Relaxed structures: AgAl3

In AgAl3, every Ag atom was replaced by Cu, Pd or Pt. Each began in the structure of AgAl3, and the atoms and the lattice relaxed within its symmetry.

AgAl3 (P21/m), relaxed in r2SCAN (our DFT code):
{"group": "P2_1/m", "cell": {"a": 5.625, "b": 2.901, "c": 8.402, "beta": 108.49}, "sites": [["Ag", "2e", 0.1996, 0.75, 0.1295], ["Al", "2e", 0.0606, 0.25, 0.3726], ["Al", "2e", 0.3063, 0.25, 0.8771], ["Al", "2e", 0.4312, 0.75, 0.6239]]}

AgAl3 (P21/m), relaxed in PBEsol (our DFT code):
{"group": "P2_1/m", "cell": {"a": 5.623, "b": 2.905, "c": 8.369, "beta": 108.22}, "sites": [["Ag", "2e", 0.1994, 0.75, 0.1292], ["Al", "2e", 0.0609, 0.25, 0.3717], ["Al", "2e", 0.3046, 0.25, 0.8793], ["Al", "2e", 0.4329, 0.75, 0.6261]]}

AgAl3 (P21/m), relaxed in LDA (VASP):
{"group": "P2_1/m", "cell": {"a": 5.58, "b": 2.885, "c": 8.293, "beta": 108.07}, "sites": [["Ag", "2e", 0.1993, 0.75, 0.1291], ["Al", "2e", 0.0609, 0.25, 0.3714], ["Al", "2e", 0.3039, 0.25, 0.88], ["Al", "2e", 0.4337, 0.75, 0.6267]]}

AgAl3 (P21/m), relaxed in r2SCAN+SOC (our DFT code):
{"group": "P2_1/m", "cell": {"a": 5.624, "b": 2.9, "c": 8.399, "beta": 108.44}, "sites": [["Ag", "2e", 0.1996, 0.75, 0.1295], ["Al", "2e", 0.0605, 0.25, 0.3726], ["Al", "2e", 0.3063, 0.25, 0.8772], ["Al", "2e", 0.4313, 0.75, 0.6239]]}

AgAl3 (P21/m), relaxed in OFR2 (VASP):
{"group": "P2_1/m", "cell": {"a": 5.605, "b": 2.892, "c": 8.361, "beta": 108.34}, "sites": [["Ag", "2e", 0.1989, 0.75, 0.1291], ["Al", "2e", 0.0606, 0.25, 0.3723], ["Al", "2e", 0.3061, 0.25, 0.8778], ["Al", "2e", 0.4325, 0.75, 0.6247]]}

CuAl3 (P21/m), relaxed in r2SCAN (our DFT code):
{"group": "P2_1/m", "cell": {"a": 5.471, "b": 2.806, "c": 8.045, "beta": 108.67}, "sites": [["Al", "2e", 0.0672, 0.25, 0.3675], ["Al", "2e", 0.2955, 0.25, 0.8927], ["Al", "2e", 0.4433, 0.75, 0.6405], ["Cu", "2e", 0.1917, 0.75, 0.1282]]}

CuAl3 (P21/m), relaxed in PBEsol (our DFT code):
{"group": "P2_1/m", "cell": {"a": 5.482, "b": 2.819, "c": 8.034, "beta": 108.66}, "sites": [["Al", "2e", 0.0677, 0.25, 0.3674], ["Al", "2e", 0.294, 0.25, 0.8943], ["Al", "2e", 0.4447, 0.75, 0.6423], ["Cu", "2e", 0.1898, 0.75, 0.128]]}

CuAl3 (P21/m), relaxed in LDA (VASP):
{"group": "P2_1/m", "cell": {"a": 5.442, "b": 2.802, "c": 7.974, "beta": 108.81}, "sites": [["Al", "2e", 0.0687, 0.25, 0.3674], ["Al", "2e", 0.2927, 0.25, 0.8953], ["Al", "2e", 0.4444, 0.75, 0.6433], ["Cu", "2e", 0.19, 0.75, 0.1283]]}

CuAl3 (P21/m), relaxed in r2SCAN+SOC (our DFT code):
{"group": "P2_1/m", "cell": {"a": 5.471, "b": 2.806, "c": 8.044, "beta": 108.64}, "sites": [["Al", "2e", 0.067, 0.25, 0.3675], ["Al", "2e", 0.2956, 0.25, 0.8928], ["Al", "2e", 0.4435, 0.75, 0.6405], ["Cu", "2e", 0.1914, 0.75, 0.1281]]}

CuAl3 (P21/m), relaxed in OFR2 (VASP):
{"group": "P2_1/m", "cell": {"a": 5.458, "b": 2.8, "c": 8.024, "beta": 108.58}, "sites": [["Al", "2e", 0.0674, 0.25, 0.3674], ["Al", "2e", 0.295, 0.25, 0.8929], ["Al", "2e", 0.4435, 0.75, 0.6407], ["Cu", "2e", 0.1919, 0.75, 0.1281]]}

PdAl3 (P21/m), relaxed in r2SCAN (our DFT code):
{"group": "P2_1/m", "cell": {"a": 5.332, "b": 2.94, "c": 8.109, "beta": 104.96}, "sites": [["Al", "2e", 0.0514, 0.25, 0.3652], ["Al", "2e", 0.2962, 0.25, 0.8933], ["Al", "2e", 0.4477, 0.75, 0.6371], ["Pd", "2e", 0.2084, 0.75, 0.1397]]}

PdAl3 (P21/m), relaxed in PBEsol (our DFT code):
{"group": "P2_1/m", "cell": {"a": 5.341, "b": 2.94, "c": 8.079, "beta": 103.65}, "sites": [["Al", "2e", 0.0412, 0.25, 0.3626], ["Al", "2e", 0.2986, 0.25, 0.8949], ["Al", "2e", 0.4586, 0.75, 0.6401], ["Pd", "2e", 0.2032, 0.75, 0.1384]]}

PdAl3 (P21/m), relaxed in LDA (VASP):
{"group": "P2_1/m", "cell": {"a": 5.338, "b": 2.91, "c": 8.014, "beta": 102.64}, "sites": [["Al", "2e", 0.0286, 0.25, 0.3596], ["Al", "2e", 0.3018, 0.25, 0.8958], ["Al", "2e", 0.4706, 0.75, 0.643], ["Pd", "2e", 0.1986, 0.75, 0.1375]]}

PdAl3 (P21/m), relaxed in r2SCAN+SOC (our DFT code):
{"group": "P2_1/m", "cell": {"a": 5.333, "b": 2.94, "c": 8.108, "beta": 104.97}, "sites": [["Al", "2e", 0.0513, 0.25, 0.3652], ["Al", "2e", 0.2962, 0.25, 0.8933], ["Al", "2e", 0.4479, 0.75, 0.6372], ["Pd", "2e", 0.2083, 0.75, 0.1397]]}

PdAl3 (P21/m), relaxed in OFR2 (VASP):
{"group": "P2_1/m", "cell": {"a": 5.322, "b": 2.931, "c": 8.08, "beta": 104.62}, "sites": [["Al", "2e", 0.0492, 0.25, 0.3646], ["Al", "2e", 0.2968, 0.25, 0.8936], ["Al", "2e", 0.4502, 0.75, 0.6378], ["Pd", "2e", 0.207, 0.75, 0.1391]]}

PtAl3 (P21/m), relaxed in r2SCAN (our DFT code):
{"group": "P2_1/m", "cell": {"a": 5.332, "b": 2.952, "c": 8.122, "beta": 104.55}, "sites": [["Al", "2e", 0.0566, 0.25, 0.3648], ["Al", "2e", 0.2856, 0.25, 0.8967], ["Al", "2e", 0.4375, 0.75, 0.6352], ["Pt", "2e", 0.2308, 0.75, 0.1493]]}

PtAl3 (P21/m), relaxed in PBEsol (our DFT code):
{"group": "P2_1/m", "cell": {"a": 5.31, "b": 2.971, "c": 8.104, "beta": 103.96}, "sites": [["Al", "2e", 0.0518, 0.25, 0.3636], ["Al", "2e", 0.2882, 0.25, 0.8977], ["Al", "2e", 0.4441, 0.75, 0.637], ["Pt", "2e", 0.2254, 0.75, 0.1473]]}

PtAl3 (P21/m), relaxed in LDA (VASP):
{"group": "P2_1/m", "cell": {"a": 5.267, "b": 2.972, "c": 8.051, "beta": 103.64}, "sites": [["Al", "2e", 0.05, 0.25, 0.3632], ["Al", "2e", 0.2877, 0.25, 0.8986], ["Al", "2e", 0.4456, 0.75, 0.6373], ["Pt", "2e", 0.2265, 0.75, 0.1482]]}

PtAl3 (P21/m), relaxed in r2SCAN+SOC (our DFT code):
{"group": "P2_1/m", "cell": {"a": 5.351, "b": 2.929, "c": 8.12, "beta": 104.55}, "sites": [["Al", "2e", 0.0568, 0.25, 0.3649], ["Al", "2e", 0.2859, 0.25, 0.8959], ["Al", "2e", 0.4371, 0.75, 0.6349], ["Pt", "2e", 0.2304, 0.75, 0.1488]]}

PtAl3 (P21/m), relaxed in OFR2 (VASP):
{"group": "P2_1/m", "cell": {"a": 5.309, "b": 2.954, "c": 8.097, "beta": 104.31}, "sites": [["Al", "2e", 0.0552, 0.25, 0.3645], ["Al", "2e", 0.2861, 0.25, 0.8967], ["Al", "2e", 0.4398, 0.75, 0.6356], ["Pt", "2e", 0.2295, 0.75, 0.1485]]}

CuAl3 (P21/m), held on the lattice of AgAl3, relaxed in r2SCAN (our DFT code):
{"group": "P2_1/m", "cell": {"a": 5.626, "b": 2.9, "c": 8.399, "beta": 108.45}, "sites": [["Al", "2e", 0.0708, 0.25, 0.3648], ["Al", "2e", 0.2911, 0.25, 0.8947], ["Al", "2e", 0.4388, 0.75, 0.642], ["Cu", "2e", 0.2015, 0.75, 0.1311]]}

CuAl3 (P21/m), held on the lattice of AgAl3, relaxed in PBEsol (our DFT code):
{"group": "P2_1/m", "cell": {"a": 5.623, "b": 2.905, "c": 8.369, "beta": 108.24}, "sites": [["Al", "2e", 0.0715, 0.25, 0.3646], ["Al", "2e", 0.2885, 0.25, 0.8971], ["Al", "2e", 0.4394, 0.75, 0.6441], ["Cu", "2e", 0.2006, 0.75, 0.1317]]}

CuAl3 (P21/m), held on the lattice of AgAl3, relaxed in LDA (VASP):
{"group": "P2_1/m", "cell": {"a": 5.581, "b": 2.885, "c": 8.292, "beta": 108.08}, "sites": [["Al", "2e", 0.0751, 0.25, 0.3636], ["Al", "2e", 0.2835, 0.25, 0.8991], ["Al", "2e", 0.4341, 0.75, 0.6444], ["Cu", "2e", 0.2104, 0.75, 0.1364]]}

CuAl3 (P21/m), held on the lattice of AgAl3, relaxed in r2SCAN+SOC (our DFT code):
{"group": "P2_1/m", "cell": {"a": 5.623, "b": 2.901, "c": 8.399, "beta": 108.44}, "sites": [["Al", "2e", 0.0708, 0.25, 0.3647], ["Al", "2e", 0.2911, 0.25, 0.8947], ["Al", "2e", 0.4387, 0.75, 0.6419], ["Cu", "2e", 0.2016, 0.75, 0.1311]]}

CuAl3 (P21/m), held on the lattice of AgAl3, relaxed in OFR2 (VASP):
{"group": "P2_1/m", "cell": {"a": 5.605, "b": 2.892, "c": 8.364, "beta": 108.38}, "sites": [["Al", "2e", 0.0725, 0.25, 0.3644], ["Al", "2e", 0.2886, 0.25, 0.8958], ["Al", "2e", 0.4367, 0.75, 0.6423], ["Cu", "2e", 0.2056, 0.75, 0.1328]]}
